Computed properties of Ba2SrSn3O9 (P-3m1)

Ba2SrSn3O9 was derived from Ba2SrTi3O9 (P-3m1; itself made from BaTiO3 by substitution) by replacing Ti by Zr, then replacing Zr by Sn.

PBE: plane-wave DFT (VASP), gave the structure
PBE0@PBE: hybrid DFT (GPAW), at the PBE geometry
MACE-MPA-0: machine-learned potential, relaxed for itself

Computing times, on virtual CPUs of a shared server
Method | k-points | One run
PBE (VASP) | 5×5×4 | not given
PBE0@PBE (GPAW) | 3×3×2 | 4.6 min on 4 CPUs
MACE-MPA-0 | n/a | 1.1 s on 1 CPU
One run is the wall time to compute the 15-atom cell from scratch, at fixed geometry with those k-points, plus any analysis of its bands, orbitals and charges, which differs between methods.

Trigonal, P-3m1 (No. 164), with a = 5.890 Å, c = 7.205 Å
O 6i (0.1646, 0.3292, 0.329), 3e (0, 1/2, 0)
Sn 2d (1/3, 2/3, 0.166), 1b (0, 0, 1/2)
Sr 1a (0, 0, 0)
Ba 2d (2/3, 1/3, 0.331)

Sn has 6 O at 2.08 Å.

Property | Method and value
Band gap (eV) | PBE gives 0.53, PBE0@PBE gives 2.91
Formation energy (eV/atom) | PBE gives −2.171, MACE-MPA-0 gives −2.331
Volume per atom (Å³) | PBE gives 14.43, MACE-MPA-0 gives 14.39
Bulk modulus (GPa) | MACE-MPA-0 gives 135
Harmonic-mean electron mass (m_e) | PBE gives 0.140

In PBE the gap is indirect; the valence edge is mainly O p; the conduction edge is mainly Sn s and O s. mBJ in the program VASP has no result, as it failed a test of convergence.

At 0 K, MACE-MPA-0 finds it unstable, with imaginary vibration at the zone centre (down to 92i cm⁻¹).